Relaxed structures: HfTiO4

In strained HfTiO4, one Ti atom in 5 was replaced by Ga or Nb. All runs used one cell of 30 atoms, in which the atoms and the lattice normal to the strained plane relaxed.

HfTiO4 (I-4m2), under -1.6% of biaxial strain in the (001) plane, relaxed in PBEsol (VASP):
{"group": "I-4m2", "cell": {"a": 3.823, "c": 10.23}, "sites": [["Hf", "2d", 0, 0.5, 0.75], ["O", "4e", 0, 0, 0.1936], ["O", "4f", 0, 0.5, 0.5397], ["Ti", "2a", 0, 0, 0]]}

Ga substituting for Ti in HfTiO4 (I-4m2), under -1.6% of biaxial strain in the (001) plane, 1 in 5, spin-polarized, relaxed in PBEsol (VASP):
{"group": "I-4", "cell": {"a": 8.548, "c": 10.238}, "sites": [["Ga", "2a", 0, 0, 0], ["Hf", "2d", 0, 0.5, 0.75], ["Hf", "8g", 0.0987, 0.1992, 0.2504], ["O", "4e", 0, 0, 0.1932], ["O", "4f", 0, 0.5, 0.5387], ["O", "8g", 0.0994, 0.1984, 0.4614], ["O", "8g", 0.1002, 0.6982, 0.3066], ["O", "8g", 0.1023, 0.2027, 0.0377], ["O", "8g", 0.1029, 0.6986, 0.6942], ["Ti", "8g", 0.1052, 0.6991, 0.5004]]}

Nb substituting for Ti in HfTiO4 (I-4m2), under -1.6% of biaxial strain in the (001) plane, 1 in 5, spin-polarized, relaxed in PBEsol (VASP):
{"group": "I-4", "cell": {"a": 8.548, "c": 10.336}, "sites": [["Hf", "2d", 0, 0.5, 0.75], ["Hf", "8g", 0.102, 0.202, 0.2535], ["Nb", "2a", 0, 0, 0], ["O", "4e", 0, 0, 0.1977], ["O", "4f", 0, 0.5, 0.5405], ["O", "8g", 0.0991, 0.1993, 0.0443], ["O", "8g", 0.0995, 0.6997, 0.3064], ["O", "8g", 0.1009, 0.6986, 0.6926], ["O", "8g", 0.1011, 0.2007, 0.4598], ["Ti", "8g", 0.0947, 0.7, 0.4995]]}
